Crystal record: La6Co2Ni (P-31m)

The starting structure is a calculated one from the Alexandria database (agm005663862).

Structure relaxed by r2SCAN in our DFT code. Relaxed separately: the hybrid HSE06 (our DFT code), PBEsol (our DFT code) and the machine-learned potential SevenNet-0.

Computing times, on virtual CPUs of a shared AMD EPYC server
Method | k-points | One run
r2SCAN (our DFT code) | 6×6×5 | 1.7 min on 1 CPU
r2SCAN (VASP) | 6×6×5 | not given
PBEsol (our DFT code) | 6×6×5 | 67 s on 1 CPU
r2SCAN (our DFT code, second run) | 6×6×5 | 61 s on 1 CPU
HSE06 (our DFT code) | 6×6×5 | 66 s on 8 CPUs
HISS (our DFT code) | 6×6×5 | 60 s on 8 CPUs
SevenNet-0 | n/a | under 1 s on 1 CPU
PBEsol+DMFT (w2dynamics) | 6×6×6 | not given
One run is the wall time to compute the 9-atom cell from scratch, at fixed geometry with those k-points, plus any analysis of its bands, orbitals and charges, which differs between methods. DMFT's k-points and times are for primitive cells, which can have fewer atoms, and one run covers its bands and all the iterations of its loop.

The properties listed below are for a state with no moment on Co or Ni. HSE06 tends to make a metal's bands too wide and its moments too large, so a GGA is often nearer to measurement. The density of states is a broadened average over interpolated bands, and can be 20% or more from the value at the Fermi level itself.

The crystal is trigonal (P-31m). Its primitive cell in POSCAR format:
La6Co2Ni
1.0
7.0332 0 0
-3.5166 6.0909 0
0 0 6.6851
Co Ni La
2 1 6
Direct
0.3333 0.6667 0
0.6667 0.3333 0
0 0 0
0.3412 0 0.2232
0.6588 0 0.7768
0 0.3412 0.2232
0 0.6588 0.7768
0.6588 0.6588 0.2232
0.3412 0.3412 0.7768

Formation energy (eV/atom): r2SCAN gives −0.022, HSE06 gives 0.016, PBEsol gives −0.073, SevenNet-0 gives −0.112
Volume per atom (Å³): r2SCAN gives 31.82, HSE06 gives 32.37, PBEsol gives 29.19, SevenNet-0 gives 30.79
Bulk modulus (GPa): r2SCAN gives 21, PBEsol gives 23
Density of states at E_F (states/eV per atom): r2SCAN gives 0.90, HSE06 gives 0.68, PBEsol gives 1.05
Shear modulus (GPa): r2SCAN gives 7, PBEsol gives 11
Debye temperature from elasticity (K): r2SCAN gives 117, PBEsol gives 140
Highest phonon at Γ (cm⁻¹): PBEsol gives 160, SevenNet-0 gives 122

It has no band gap in r2SCAN. It has none in HSE06 or HISS either. Dynamical mean-field theory (PBEsol+DMFT in w2dynamics; U = 7.3 eV and J = 0.88 eV on Co d; U = 8.5 eV and J = 0.93 eV on Ni d; no 4f states) describes the paramagnet at 600 K. Such results depend on U and J. The paramagnet is a Fermi liquid. It has a mass enhancement of 1.0 and no large unscreened d moment.

At 0 K, PBEsol finds no imaginary vibration at the zone centre, though SevenNet-0 finds it unstable, with imaginary vibration at the zone centre (down to 32i cm⁻¹).